Zn3Al (P4/mmm)

The starting structure is a calculated one from the Alexandria database (agm003190359).

The geometry is from r2SCAN (our DFT code, 500 eV cutoff) under symmetry constraints. Single-point runs followed with the hybrid HSE06 (our DFT code). Values from PBEsol (our DFT code) and the machine-learned potential MACE-MPA-0 follow a separate relaxation.

Computing times, on virtual CPUs of a shared AMD EPYC server
Method | k-points | One run
r2SCAN (our DFT code) | 12×12×5 | 21 s on 1 CPU
r2SCAN (VASP) | 12×12×5 | not given
PBEsol (our DFT code) | 12×12×5 | 14 s on 1 CPU
mBEEF (VASP) | 12×12×5 | not given
r2SCAN+D3(BJ) (our DFT code) | 12×12×5 | 14 s on 1 CPU
HSE06 (our DFT code) | 11×11×5 | 33 s on 2 CPUs
MACE-MPA-0 | n/a | under 1 s on 1 CPU
One run is the wall time to compute the 4-atom cell from scratch, at fixed geometry with those k-points, plus any analysis of its bands, orbitals and charges, which differs between methods.

The Fermi velocity is from interpolated bands, which at times puts it 10 to 20% too low. HSE06 tends to make a metal's bands too wide and its moments too large, so a GGA is often nearer to measurement. The density of states is a broadened average over interpolated bands, and can be 20% or more from the value at the Fermi level itself.

The crystal is tetragonal (P4/mmm). Its primitive cell in fractional coordinates:
a, b, c = 2.757, 2.757, 7.806 Å; α, β, γ = 90°, 90°, 90°
Al 0 0 0.5
Zn 0 0 0
Zn 0.5 0.5 0.2443
Zn 0.5 0.5 0.7557

At 0 K, PBEsol finds no imaginary vibration at the zone centre, though MACE-MPA-0 finds almost no stiffness against one strain. In r2SCAN it is unstable against its elements.

Property | Method and value
Formation energy (eV/atom) | r2SCAN gives 0.036, PBEsol gives 0.023, MACE-MPA-0 gives 0.031
Volume per atom (Å³) | r2SCAN gives 14.83, PBEsol gives 14.72, MACE-MPA-0 gives 15.58
Bulk modulus (GPa) | PBEsol gives 87
Density of states at E_F (states/eV per atom) | r2SCAN gives 0.29, HSE06 gives 0.27, PBEsol gives 0.31
Shear modulus (GPa) | PBEsol gives 23
Highest phonon at Γ (cm⁻¹) | PBEsol gives 234, MACE-MPA-0 gives 195
Mean Fermi velocity (10⁵ m/s) | r2SCAN gives 12.1, HSE06 gives 13.2, PBEsol gives 11.7

It has no band gap in r2SCAN, and the states at the Fermi level are mainly Zn p and Zn s. It has none in HSE06 either. With 16×16×6 k-points in place of 12×12×5, r2SCAN gives a mean Fermi velocity of 14.2 × 10⁵ m/s.